Relaxed structures: Mn3IrN

A uniaxial stress strained Mn3IrN along [100]. Positive strain is tensile. The atoms and the rest of the lattice relaxed, so that the only stress is the imposed one.

Mn3IrN (P-4m2), spin-polarized, relaxed in PBE (VASP):
{"group": "P-4m2", "cell": {"a": 3.865, "c": 3.858}, "sites": [["Ir", "1a", 0, 0, 0], ["Mn", "1b", 0.5, 0.5, 0], ["Mn", "2g", 0, 0.5, 0.4701], ["N", "1c", 0.5, 0.5, 0.5]]}

Mn3IrN (P-4m2), -0.8% uniaxial strain along [100], spin-polarized, relaxed in PBE (VASP):
{"group": "Pmm2", "cell": {"a": 3.834, "b": 3.87, "c": 3.865}, "sites": [["Ir", "1a", 0, 0, 0.9993], ["Mn", "1b", 0, 0.5, 0.5311], ["Mn", "1c", 0.5, 0, 0.4703], ["Mn", "1d", 0.5, 0.5, 0.9998], ["N", "1d", 0.5, 0.5, 0.4995]]}

Mn3IrN (P-4m2), -1.6% uniaxial strain along [100], spin-polarized, relaxed in PBE (VASP):
{"group": "Pmm2", "cell": {"a": 3.803, "b": 3.876, "c": 3.873}, "sites": [["Ir", "1a", 0, 0, 0.9987], ["Mn", "1b", 0, 0.5, 0.5325], ["Mn", "1c", 0.5, 0, 0.4703], ["Mn", "1d", 0.5, 0.5, 0.9997], ["N", "1d", 0.5, 0.5, 0.4988]]}

Mn3IrN (P-4m2), -2.4% uniaxial strain along [100], spin-polarized, relaxed in PBE (VASP):
{"group": "Pmm2", "cell": {"a": 3.772, "b": 3.882, "c": 3.881}, "sites": [["Ir", "1a", 0, 0, 0.9979], ["Mn", "1b", 0, 0.5, 0.5341], ["Mn", "1c", 0.5, 0, 0.4704], ["Mn", "1d", 0.5, 0.5, 0.9997], ["N", "1d", 0.5, 0.5, 0.498]]}

Mn3IrN (P-4m2), -2.4% uniaxial strain along [100], other dimensions held, spin-polarized, relaxed in PBE (VASP):
{"group": "Pmm2", "cell": {"a": 3.772, "b": 3.865, "c": 3.858}, "sites": [["Ir", "1a", 0, 0, 0.9983], ["Mn", "1b", 0, 0.5, 0.5333], ["Mn", "1c", 0.5, 0, 0.4703], ["Mn", "1d", 0.5, 0.5, 0.9997], ["N", "1d", 0.5, 0.5, 0.4984]]}
